Relaxed structures: Cd2ZnS2Se

In Cd2ZnS2Se, one Se atom in 5 was replaced by P or Br. All runs used one cell of 30 atoms, in which the atoms and the lattice relaxed.

P substituting for Se in Cd2ZnS2Se (Imm2), 1 in 5, relaxed in PBEsol (GPAW):
30
Lattice="6.0653 -6.0359 2.9052 -6.0653 -6.0359 -2.9052 8.0697 0 -5.7738" pbc="T T T"
Cd 4.041 -8.074 -5.827
Cd 4.041 -3.997 -5.827
S 4.03 -10.163 -4.421
S 8.084 -10.153 -4.407
S 4.03 -1.909 -4.421
S 8.084 -1.918 -4.407
Se -4.069 -6.036 -4.177
Se -0.005 -6.036 -4.193
Se 4.042 -6.036 -4.179
Se 8.09 -6.036 -4.166
Cd 2.008 -10.05 -2.934
Cd 6.052 -10.029 -2.936
Zn 10.192 -6.036 -2.859
Cd 2.008 -2.021 -2.934
Cd 6.052 -2.042 -2.936
Zn -2.034 -6.036 -2.819
Zn 2.012 -6.036 -2.795
Zn 6.064 -6.036 -2.786
Zn 14.012 -6.036 -2.833
S -2.015 -7.973 -1.549
S 2.034 -7.967 -1.523
S 6.043 -7.96 -1.507
S -2.015 -4.099 -1.549
S 2.034 -4.105 -1.523
S 6.043 -4.112 -1.507
Cd -0.001 -8.071 -0.046
Cd 4.028 -7.948 0.043
Cd 4.028 -4.124 0.043
Cd -0.001 -4.001 -0.046
P 4.049 -6.036 1.631

Br substituting for Se in Cd2ZnS2Se (Imm2), 1 in 5, relaxed in PBEsol (GPAW):
30
Lattice="6.1461 -6.1127 2.9067 -6.1461 -6.1127 -2.9067 8.1964 0 -5.8169" pbc="T T T"
Zn 2.25 -6.113 -8.524
Cd 4.082 -8.173 -5.856
Cd 4.082 -4.053 -5.856
S 4.109 -10.266 -4.433
S 8.184 -10.271 -4.443
S 4.109 -1.959 -4.433
S 8.184 -1.955 -4.443
Se -4.06 -6.113 -4.225
Se -0.001 -6.113 -4.187
Se 4.088 -6.113 -4.215
Se 8.169 -6.113 -4.223
Cd 2.05 -10.144 -2.95
Cd 2.05 -2.081 -2.95
Cd 6.152 -10.181 -2.933
Cd 6.152 -2.044 -2.933
Zn -2.036 -6.113 -2.802
Zn 2.057 -6.113 -2.838
Zn 6.122 -6.113 -2.842
Zn 10.048 -6.113 -2.693
S -2.056 -8.057 -1.511
S 2.036 -8.044 -1.536
S 6.169 -8.05 -1.548
S -2.056 -4.169 -1.511
S 2.036 -4.181 -1.536
S 6.169 -4.176 -1.548
Cd 4.107 -8.336 -0.172
Cd 4.107 -3.889 -0.172
Cd 0.003 -8.178 -0.046
Cd 0.003 -4.048 -0.046
Br 4.098 -6.113 1.612
